Relaxed structures: SmScGe

Films of SmScGe with (100) faces were cut to different thicknesses. Each has the bulk's composition, and bare surfaces. The in-plane lattice was held at the bulk's, and all atoms relaxed.

SmScGe (I4/mmm), spin-polarized, relaxed in r2SCAN:
{"group": "I4/mmm", "cell": {"a": 4.369, "c": 16.005}, "sites": [["Ge", "4e", 0, 0, 0.3797], ["Sc", "4c", 0, 0.5, 0], ["Sm", "4e", 0, 0, 0.175]]}

The (100) surface of SmScGe (I4/mmm), 4.3 Å film, spin-polarized, relaxed in PBEsol:
12
Lattice="15.7689 0 0 0 4.2774 0 0 0 15.1387" pbc="T T F"
Sc 7.884 0 6.052
Sm 4.809 2.139 6.258
Sm 10.96 2.139 6.258
Sc 0 0 6.852
Ge 1.859 2.139 7.234
Ge 13.91 2.139 7.234
Ge 6.026 0 7.904
Ge 9.743 0 7.904
Sc 7.884 2.139 8.286
Sm 3.075 0 8.881
Sm 12.694 0 8.881
Sc 0 2.139 9.087

The (100) surface of SmScGe (I4/mmm), 8.6 Å film, spin-polarized, relaxed in PBEsol:
24
Lattice="15.7689 0 0 0 4.2774 0 0 0 19.4162" pbc="T T F"
Sc 7.884 0 6.162
Sm 4.849 2.139 6.381
Sm 10.92 2.139 6.381
Sc 0 0 6.712
Ge 1.878 2.139 7.064
Ge 13.891 2.139 7.064
Ge 5.975 0 8.186
Ge 9.794 0 8.186
Sc 7.884 2.139 8.215
Sm 2.783 0 8.991
Sm 12.986 0 8.991
Sc 0 2.139 9
Sc 7.884 0 10.416
Sm 5.102 2.139 10.425
Sm 10.667 2.139 10.425
Sc 0 0 11.201
Ge 1.909 2.139 11.23
Ge 13.86 2.139 11.23
Ge 6.007 0 12.352
Ge 9.762 0 12.352
Sc 7.884 2.139 12.704
Sm 3.036 0 13.035
Sm 12.733 0 13.035
Sc 0 2.139 13.254
